Relaxed structures: MnFeNi6

A uniaxial stress strained MnFeNi6 along [001]. Positive strain is tensile. The atoms and the rest of the lattice relaxed, so that the only stress is the imposed one.

MnFeNi6 (P4/mmm), +1.2% uniaxial strain along [001], spin-polarized, relaxed in PBE (VASP):
{"group": "P4/mmm", "cell": {"a": 5.006, "c": 3.604}, "sites": [["Fe", "1c", 0.5, 0.5, 0], ["Mn", "1a", 0, 0, 0], ["Ni", "2f", 0, 0.5, 0], ["Ni", "4k", 0.2525, 0.2525, 0.5]]}

MnFeNi6 (P4/mmm), +2.4% uniaxial strain along [001], spin-polarized, relaxed in PBE (VASP):
{"group": "P4/mmm", "cell": {"a": 4.986, "c": 3.647}, "sites": [["Fe", "1c", 0.5, 0.5, 0], ["Mn", "1a", 0, 0, 0], ["Ni", "2f", 0, 0.5, 0], ["Ni", "4k", 0.2523, 0.2523, 0.5]]}

MnFeNi6 (P4/mmm), +3.6% uniaxial strain along [001], spin-polarized, relaxed in PBE (VASP):
{"group": "P4/mmm", "cell": {"a": 4.968, "c": 3.69}, "sites": [["Fe", "1c", 0.5, 0.5, 0], ["Mn", "1a", 0, 0, 0], ["Ni", "2f", 0, 0.5, 0], ["Ni", "4k", 0.2522, 0.2522, 0.5]]}

MnFeNi6 (P4/mmm), +3.6% uniaxial strain along [001], other dimensions held, spin-polarized, relaxed in PBE (VASP):
{"group": "P4/mmm", "cell": {"a": 5.027, "c": 3.69}, "sites": [["Fe", "1c", 0.5, 0.5, 0], ["Mn", "1a", 0, 0, 0], ["Ni", "2f", 0, 0.5, 0], ["Ni", "4k", 0.2525, 0.2525, 0.5]]}
